Orthorhombic EuPd2Ge from first principles

The starting structure is Materials Project mp-1188312.

VASP relaxed the atoms and the lattice in PBE+U, with PBE PAW potentials (Ge_d, Pd, Eu), a 520 eV cutoff, Gaussian smearing of 0.1 eV, U = 6 eV on Eu f and 4×4×5 k-points along the computed cell's own vectors. The spins are collinear and spin–orbit coupling is left out, so no moment has an orbital part. An atom's moment is the part within a sphere round it, so the atoms' moments needn't add up to the cell's. In a test, a search of spin orders like the one below ended with antiparallel spins for three in four known antiferromagnets, and with parallel ones for seven in eight ferromagnets.

Computing times, on virtual CPUs of a shared server
Method | k-points | Work | Runs | Total CPU time
PBE+U (VASP) | 4×4×5 | 1 cell of 16 atoms, relaxed | 6 | 52 h
A total includes any relaxation, mostly from another method's geometry, and further runs for band edges, spin states, other properties or references, whose cells and meshes can differ.

The PBE+U formation energy is against the pure elements, each relaxed by the same method, and has no fitted corrections. In a test on known compounds, such values lay typically 0.05 eV per atom from measured enthalpies, and over 0.18 in one case of ten. It doesn't show whether the crystal is stable against other compounds.

The crystal is orthorhombic (Pnma). Its 16-atom cell in fractional coordinates:
a, b, c = 7.756, 7.098, 5.834 Å; α, β, γ = 90°, 90°, 90°
Ge 0.6273 0.75 0.1377
Ge 0.1273 0.75 0.3623
Ge 0.3727 0.25 0.8623
Ge 0.8727 0.25 0.6377
Pd 0.832 0.5552 0.4032
Pd 0.332 0.9448 0.0968
Pd 0.168 0.0552 0.5968
Pd 0.668 0.4448 0.9032
Pd 0.168 0.4448 0.5968
Pd 0.668 0.0552 0.9032
Pd 0.832 0.9448 0.4032
Pd 0.332 0.5552 0.0968
Eu 0.9755 0.75 0.8653
Eu 0.4755 0.75 0.6347
Eu 0.0245 0.25 0.1347
Eu 0.5245 0.25 0.3653

Spin moments in μB, in the same order of atoms:
PBE+U: 0.01 −0.01 0.01 −0.01 −0.01 0.01 −0.01 0.01 −0.01 0.01 −0.01 0.01 6.72 −6.72 6.72 −6.72

Net spin moment of the 16-atom cell: PBE+U gives 0.00 μB
Formation energy: PBE+U gives −0.720 eV/atom
Volume: PBE+U gives 20.07 Å³ per atom

In PBE+U the state given has antiparallel spins that cancel, and no gap or one of under 0.1 eV. Its spins started with sizes of 7 μB on Eu. The crystal was first relaxed from a start with parallel spins, and two other patterns of signs were then tried at that geometry. The lower lay 1 meV per atom of Eu below the first state, so it was relaxed in its turn and is the one given. The first had parallel spins, with a net moment of 28.33 μB for this cell. So small a difference leaves the true order open. The relaxation kept the symmetry of the atoms and their starting spins. Any distortions of under 0.02 Å were then averaged out.